Relaxed structures: SnMgO2

One point defect at a time was put into SnMgO2: O vacancy (next to 3 Mg and 1 Sn); Sn vacancy; Sn interstitial. The perfect cell has 32 atoms. Its lattice was held, and the atoms relaxed.

A neutral O vacancy (next to 3 Mg and 1 Sn) in SnMgO2 (P21/m), 32-atom cell, relaxed in PBEsol:
31
Lattice="6.0866 0 5.1508 -1.38 7.0347 4.7956 -1.38 -7.0347 4.7956" pbc="T T T"
Sn 0.097 -4.469 4.574
Sn 0.142 -0.91 4.558
Sn 0.142 2.668 4.558
Sn 4.17 0.879 5.094
O -0.694 -2.7 5.541
O -0.653 0.879 5.489
O -0.694 4.459 5.541
O -0.658 -6.155 5.577
O 1.29 -4.41 6.407
O 1.208 -0.887 6.393
O 1.208 2.646 6.393
O 1.29 6.169 6.407
Mg 0.629 -6.155 7.111
Mg 0.572 -2.656 7.126
Mg 0.559 0.879 7.121
Mg 0.572 4.415 7.126
Mg 2.898 -4.212 7.507
Mg 2.765 -0.838 7.664
Mg 2.765 2.597 7.664
O 2.122 -2.6 8.381
O 2.086 0.879 8.434
O 2.122 4.358 8.381
O 3.971 -4.419 9.175
O 3.971 6.178 9.175
O 4.018 -0.888 9.276
O 4.018 2.646 9.276
Sn -1.283 -0.807 9.37
Sn 3.217 -2.673 10.197
Sn 3.231 0.879 10.231
Sn 3.217 4.431 10.197
Mg 1.518 -1.064 12.303

A neutral Sn vacancy in SnMgO2 (P21/m), 32-atom cell, relaxed in PBEsol:
31
Lattice="6.0866 0 5.1508 -1.38 7.0347 4.7956 -1.38 -7.0347 4.7956" pbc="T T T"
O 0.397 0.879 1.124
Mg 1.898 0.879 2.434
O 3.316 0.879 3.68
Sn 0.08 -1.028 4.588
Sn 0.08 2.787 4.588
Sn -0.128 -4.682 4.732
O -0.628 0.879 5.363
O -0.677 -2.835 5.59
O -0.677 4.593 5.59
O 1.293 -4.523 6.25
O 1.062 -0.969 6.496
O 1.062 2.727 6.496
Mg 0.66 0.879 7.033
Mg 0.62 -2.817 7.083
Mg 0.62 4.575 7.083
Mg 2.778 -1.021 7.638
Mg 2.778 2.779 7.638
Mg 2.775 -4.611 7.709
O 2.382 0.879 8.164
O 2.118 -2.786 8.319
O 2.118 4.545 8.319
O 4.354 -4.155 8.783
O 4.354 5.913 8.783
O 3.967 -1.028 9.345
O 3.967 2.786 9.345
Sn -1.508 -0.594 9.528
Sn 3.232 -2.896 10.121
Sn 3.234 0.879 10.135
Sn 3.232 4.655 10.121
O -0.087 -0.753 11.045
Mg 1.395 -0.665 12.505

A neutral Sn interstitial in SnMgO2 (P21/m), 32-atom cell, relaxed in PBEsol:
33
Lattice="6.0866 0 5.1508 -1.38 7.0347 4.7956 -1.38 -7.0347 4.7956" pbc="T T T"
Sn -0.684 -0.879 4.02
Sn 0.142 -4.185 4.405
Sn 0.142 2.426 4.405
Sn 2.205 -0.879 4.885
Sn 4.731 0.868 5.245
O -0.516 -6.053 5.259
O -0.516 4.295 5.259
O -0.841 -2.514 5.469
O -0.841 0.755 5.469
O 1.208 -4.211 6.269
O 1.208 2.452 6.269
O 1.094 6.155 6.335
O 1.317 -0.879 6.757
Mg 0.657 -6.047 6.893
Mg 0.657 4.289 6.893
Mg 0.456 -2.604 7.117
Mg 0.456 0.845 7.117
Mg 2.777 -4.269 7.568
Mg 2.777 2.51 7.568
O 2.214 -6.131 8.144
O 2.214 4.372 8.144
Mg 2.335 -0.879 8.479
O 1.932 -2.796 8.617
O 1.932 1.037 8.617
O 4.121 -4.358 9.047
O 4.121 2.6 9.047
O 4.163 6.155 9.055
Sn -1.172 -0.879 9.221
Sn 3.351 4.408 10.041
Sn 3.061 -3.027 10.445
Sn 3.061 1.269 10.445
O 2.737 -0.879 10.516
Mg 1.514 -0.879 12.146
